Hexagonal Ta2Fe3Co from first principles

Ta2Fe3Co was modelled from Nb2Fe3Co (P63/mmc) by replacing Nb by Ta.

Method
PBEsol: plane-wave DFT (VASP), gave the structure
MACE-MPA-0: machine-learned potential, relaxed for itself
r2SCAN: meta-GGA DFT (VASP), at the PBEsol geometry

Computing times, on virtual CPUs of a shared Intel Xeon server
Method | k-points | One run
PBEsol (VASP) | 7×7×4 | not given
r2SCAN (VASP) | 7×7×4 | not given
MACE-MPA-0 | n/a | under 1 s on 1 CPU
PBEsol+DMFT (w2dynamics) | 8×8×4 | 12 min on 8 CPUs
One run is the wall time to compute the 12-atom cell from scratch, at fixed geometry with those k-points, plus any analysis of its bands, orbitals and charges, which differs between methods. DMFT's k-points and times are for primitive cells, which can have fewer atoms, and one run covers its bands and all the iterations of its loop.

The density of states is a broadened average over interpolated bands, and can be 20% or more from the value at the Fermi level itself. Bulk Ta2Fe3Co was computed with parallel spins. At its relaxed geometry under PBEsol, one antiparallel start ends about 40 meV per magnetic atom higher, and no other order was tried.

Properties
Property | Method and value
Formation energy (eV/atom) | PBEsol gives −0.261, MACE-MPA-0 gives −0.211
Spin moment per atom (μB) | PBEsol gives 0.40, r2SCAN gives 1.04
Volume per atom (Å³) | PBEsol gives 12.36, MACE-MPA-0 gives 13.05
Bulk modulus (GPa) | MACE-MPA-0 gives 187
Density of states within 0.4 eV of E_F (states/eV per atom) | PBEsol gives 1.25, r2SCAN gives 1.07

It has no band gap in PBEsol, and the states at the Fermi level are mainly Fe d and Co d. Dynamical mean-field theory (PBEsol+DMFT in w2dynamics; U = 7.3 eV and J = 0.88 eV on Co d; U = 6.6 eV and J = 0.82 eV on Fe d) describes the paramagnet at 600 K. Such results depend on U and J. The paramagnet is a Fermi liquid. It has a mass enhancement of 1.6 and no large unscreened d moment.

Stability
At 0 K, MACE-MPA-0 finds no imaginary vibration in a supercell of 48 atoms.

Structure
The crystal is hexagonal (P63/mmc). Its primitive cell in extended XYZ format, in Å:
12
Lattice="4.683 0 0 -2.3415 4.0556 0 0 0 7.8075" pbc="T T T"
Fe 2.342 2.684 1.952
Fe 0 1.372 5.856
Fe -1.153 3.37 5.856
Fe 3.495 0.686 1.952
Fe 1.188 0.686 1.952
Fe 1.153 3.37 5.856
Co 0 0 0
Co 0 0 3.904
Ta 0 2.704 0.519
Ta 2.342 1.352 7.288
Ta 2.342 1.352 4.423
Ta 0 2.704 3.384